Relaxed structures: LuNi4Sn

Biaxial strain was applied to LuNi4Sn in the (001) plane. Positive strain is tensile. The atoms and the rest of the lattice relaxed, so that the only stress is the imposed one.

LuNi4Sn (F-43m), relaxed in PBE (VASP):
{"group": "F-43m", "cell": {"a": 7.005}, "sites": [["Lu", "4a", 0, 0, 0], ["Ni", "16e", 0.1248, 0.1248, 0.3752], ["Sn", "4d", 0.25, 0.25, 0.75]]}

LuNi4Sn (F-43m), +0.5% biaxial strain in the (001) plane, relaxed in PBE (VASP):
{"group": "I-4m2", "cell": {"a": 4.978, "c": 6.963}, "sites": [["Lu", "2a", 0, 0, 0], ["Ni", "8i", 0, 0.25, 0.3755], ["Sn", "2d", 0, 0.5, 0.75]]}

LuNi4Sn (F-43m), +1% biaxial strain in the (001) plane, relaxed in PBE (VASP):
{"group": "I-4m2", "cell": {"a": 5.003, "c": 6.923}, "sites": [["Lu", "2a", 0, 0, 0], ["Ni", "8i", 0, 0.2503, 0.3758], ["Sn", "2d", 0, 0.5, 0.75]]}

LuNi4Sn (F-43m), +1.5% biaxial strain in the (001) plane, relaxed in PBE (VASP):
{"group": "I-4m2", "cell": {"a": 5.027, "c": 6.883}, "sites": [["Lu", "2a", 0, 0, 0], ["Ni", "8i", 0, 0.2507, 0.3761], ["Sn", "2d", 0, 0.5, 0.75]]}

LuNi4Sn (F-43m), +1.5% biaxial strain in the (001) plane, other dimensions held, relaxed in PBE (VASP):
{"group": "I-4m2", "cell": {"a": 5.027, "c": 7.005}, "sites": [["Lu", "2a", 0, 0, 0], ["Ni", "8i", 0, 0.2502, 0.3756], ["Sn", "2d", 0, 0.5, 0.75]]}
